Relaxed structures: AlVO4

Films of AlVO4 with (100) faces were cut to different thicknesses. Each has the bulk's composition, and bare surfaces. The in-plane lattice was held at the bulk's, and all atoms relaxed.

AlVO4 (I-4m2), relaxed in PBE (GPAW):
{"group": "I-4m2", "cell": {"a": 3.71, "c": 9.175}, "sites": [["Al", "2c", 0, 0.5, 0.25], ["O", "4e", 0, 0, 0.2053], ["O", "4f", 0, 0.5, 0.0387], ["V", "2a", 0, 0, 0]]}

AlVO4 (I-4m2), relaxed in PBEsol (CP2K):
{"group": "I-4m2", "cell": {"a": 3.68, "c": 9.037}, "sites": [["Al", "2c", 0, 0.5, 0.25], ["O", "4e", 0, 0, 0.2059], ["O", "4f", 0, 0.5, 0.0366], ["V", "2a", 0, 0, 0]]}

The (100) surface of AlVO4 (I-4m2), 5.5 Å film, relaxed in PBE (GPAW):
18
Lattice="9.1748 0 0 0 3.7099 0 0 0 16.6976" pbc="T T F"
O 3.319 1.855 5.637
O 6.457 1.855 6.065
O 4.97 0 6.603
Al 6.855 0 6.557
O 8.651 0 6.606
V 4.603 1.855 6.58
O 1.915 0 8.349
O 7.05 0 8.349
V 9.025 0 8.349
O 0.327 1.855 8.349
Al 2.094 1.855 8.349
O 3.92 1.855 8.349
O 4.97 0 10.094
Al 6.855 0 10.141
O 8.651 0 10.092
V 4.603 1.855 10.118
O 6.457 1.855 10.633
O 3.319 1.855 11.06

The (100) surface of AlVO4 (I-4m2), 5.5 Å film, relaxed in PBEsol (CP2K):
18
Lattice="9.0368 0 0 0 3.6799 0 0 0 16.6976" pbc="T T F"
O 3.19 1.84 5.735
O 6.362 1.84 6.065
O 4.885 0 6.591
Al 6.762 0 6.558
O 8.544 0 6.619
V 4.53 1.84 6.597
O 1.909 0 8.349
O 6.945 0 8.349
V 8.903 0 8.349
O 0.325 1.84 8.349
Al 2.087 1.84 8.349
O 3.914 1.84 8.349
O 4.885 0 10.107
Al 6.762 0 10.139
O 8.544 0 10.078
V 4.53 1.84 10.101
O 6.362 1.84 10.633
O 3.19 1.84 10.962

The (100) surface of AlVO4 (I-4m2), 7.4 Å film, relaxed in PBE (GPAW):
24
Lattice="9.1748 0 0 0 3.7099 0 0 0 18.5464" pbc="T T F"
O 3.532 1.855 5.016
O 6.635 1.855 6.054
O 8.816 0 6.23
V 4.551 1.855 6.231
O 5.053 0 6.279
Al 6.843 0 6.372
O 3.685 1.855 7.749
V 9.106 0 7.855
O 7.318 0 8.231
O 0.251 1.855 8.229
O 1.736 0 8.392
Al 2.111 1.855 8.579
Al 6.698 0 9.967
O 6.324 1.855 10.154
O 4.839 0 10.317
O 2.731 1.855 10.315
V 4.518 1.855 10.692
O 8.272 0 10.797
Al 2.256 1.855 12.175
V 9.138 0 12.316
O 0.466 1.855 12.268
O 4.228 1.855 12.316
O 2.047 0 12.492
O 8.119 0 13.53

The (100) surface of AlVO4 (I-4m2), 7.4 Å film, relaxed in PBEsol (CP2K):
24
Lattice="9.0368 0 0 0 3.6799 0 0 0 18.5464" pbc="T T F"
O 3.209 1.84 5.56
O 6.482 1.84 6.053
O 8.679 0 6.307
O 4.939 0 6.418
Al 6.739 0 6.385
V 4.479 1.84 6.512
V 8.972 0 7.934
O 7.157 0 8.202
O 3.896 1.84 8.164
O 1.783 0 8.328
O 0.273 1.84 8.262
Al 2.131 1.84 8.595
Al 6.65 0 9.951
O 6.302 1.84 10.219
O 4.791 0 10.285
O 2.638 1.84 10.344
O 8.414 0 10.382
V 4.454 1.84 10.612
V 8.998 0 12.034
O 0.42 1.84 12.128
Al 2.221 1.84 12.161
O 4.16 1.84 12.24
O 1.963 0 12.493
O 7.728 0 12.986
